Monoclinic Mg2Zn8Se2TeS7 from first principles

Mg2Zn8Se2TeS7 was built from MgCd4SeTe4 (R3m; itself made from CdTe by substitution) by replacing Cd by Zn, then replacing 87.5% of the Te by S in an ordered pattern.

The geometry is from PBEsol (GPAW, 550 eV cutoff) under symmetry constraints. Single-point runs followed with the hybrid HSE06 (VASP).

Computing times, on virtual CPUs of a shared Intel Xeon server
Method | k-points | One run
PBEsol (GPAW) | 5×3×1 | 8.6 min on 4 CPUs
r2SCAN (VASP) | 5×3×1 | not given
rMGGAC (VASP) | 5×3×1 | not given
RS-DDH (VASP) | 3×2×1 | not given
HSE06 (VASP) | 4×3×1 | not given
One run is the wall time to compute the 20-atom cell from scratch, at fixed geometry with those k-points, plus any analysis of its bands, orbitals and charges, which differs between methods. One run of RS-DDH (VASP) leaves out the run for its permittivity. Semilocal runs correct the energies, forces and stresses of HSE06 (VASP) for a coarse k-mesh, and a single run's time leaves them out.

Spin-orbit coupling is left out of the properties listed below, though the crystal holds Te. The formation energy's elemental references include the S8 molecule. The HSE06 k-mesh is coarse, which can put its gap about 0.05 eV off.

The crystal is monoclinic (Pm). Its primitive cell in extended XYZ format, in Å:
20
Lattice="3.9255 0 0 0 -6.7798 -0.0084 0 2.2402 -15.9936" pbc="T T T"
Mg 1.963 -5.635 -3.256
Mg 0 -2.286 -3.18
Se 0 -0.021 -7.188
Se 1.963 -3.389 -7.281
Zn 0 -0.003 -0.161
Zn 1.963 -1.146 -15.93
Zn 1.963 0.948 -12.638
Zn 0 -2.122 -12.734
Zn 0 -0.013 -9.616
Zn 1.963 -3.385 -9.733
Zn 0 -4.513 -6.413
Zn 1.963 -1.155 -6.338
Te 0 -4.53 -13.594
S 1.963 -1.159 -13.57
S 1.963 1.094 -10.328
S 0 -2.234 -10.41
S 0 -4.515 -4.1
S 1.963 -1.148 -4.019
S 1.963 -5.612 -0.808
S 0 -2.302 -0.723

Band gap (eV): PBEsol gives 0.92, HSE06 gives 2.05
Formation energy (eV/atom): PBEsol gives −0.842
Volume per atom (Å³): PBEsol gives 21.29

In PBEsol the gap is direct in this ordered cell; the valence edge is mainly Te p; the conduction edge is mainly Zn s and S s.

At 0 K, the machine-learned potential SevenNet-l3i5 finds no imaginary vibration in a supercell of 80 atoms. Its PBEsol energy of mixing from MgZn4SeTe4 and MgZn4SeS4 in the R3m structure is +8 meV/atom.